Crystal record: TiNb2RuN4 (Pmm2)

TiNb2RuN4 was built from TiNb2MoN4 (Pmm2; itself made from NbN by substitution) by replacing Mo by Ru.

Method
We optimised the atoms and lattice with plane-wave r2SCAN in our DFT code, keeping the symmetry. For comparison we relaxed it with the hybrid HSE06 (our DFT code), PBEsol (our DFT code) and the machine-learned potential PET-OMAD-S.

Computing times, on virtual CPUs of a shared AMD EPYC server
Method | k-points | One run
r2SCAN (our DFT code) | 13×7×8 | 1.8 min on 1 CPU
PBEsol (our DFT code) | 13×7×8 | 78 s on 1 CPU
mBEEF (VASP) | 13×7×8 | not given
r2SCAN+SOC (our DFT code) | 13×7×8 | 2.9 min on 2 CPUs
HSE06 (our DFT code) | 11×6×7 | 2.3 min on 4 CPUs
HISS (our DFT code) | 11×6×7 | 3.5 min on 4 CPUs
PET-OMAD-S | n/a | under 1 s on 1 CPU
One run is the wall time to compute the 8-atom cell from scratch, at fixed geometry with those k-points, plus any analysis of its bands, orbitals and charges, which differs between methods.

A machine-learned potential finds that this structure, once disturbed, distorts and gains at least 7 meV per atom. HSE06 tends to make a metal's bands too wide and its moments too large, so a GGA is often nearer to measurement. The density of states is a broadened average over interpolated bands, and can be 20% or more from the value at the Fermi level itself.

Properties
Property | Method and value
Formation energy (eV/atom) | r2SCAN gives −0.962, HSE06 gives −0.899, PBEsol gives −0.953, PET-OMAD-S gives −0.987
Volume per atom (Å³) | r2SCAN gives 10.84, HSE06 gives 10.65, PBEsol gives 10.63, PET-OMAD-S gives 10.67
Density of states at E_F (states/eV per atom) | r2SCAN gives 0.34, HSE06 gives 0.17, PBEsol gives 0.37
Highest phonon at Γ (cm⁻¹) | PBEsol gives 726, PET-OMAD-S gives 721

It has no band gap in r2SCAN, and the states at the Fermi level are mainly Ru d and Nb d. It has none in HSE06 or HISS either.

Stability
At 0 K, PBEsol finds it unstable against strain.

Structure
The crystal is orthorhombic (Pmm2). Its primitive cell in extended XYZ format, in Å:
8
Lattice="2.8895 0 0 0 5.4717 0 0 0 5.4844" pbc="T T T"
N 0 1.417 5.333
N 0 4.055 5.333
N 1.445 1.497 2.52
N 1.445 3.975 2.52
Ti 1.445 0 4.828
Nb 1.445 2.736 0.757
Nb 0 2.736 3.515
Ru 0 0 2.617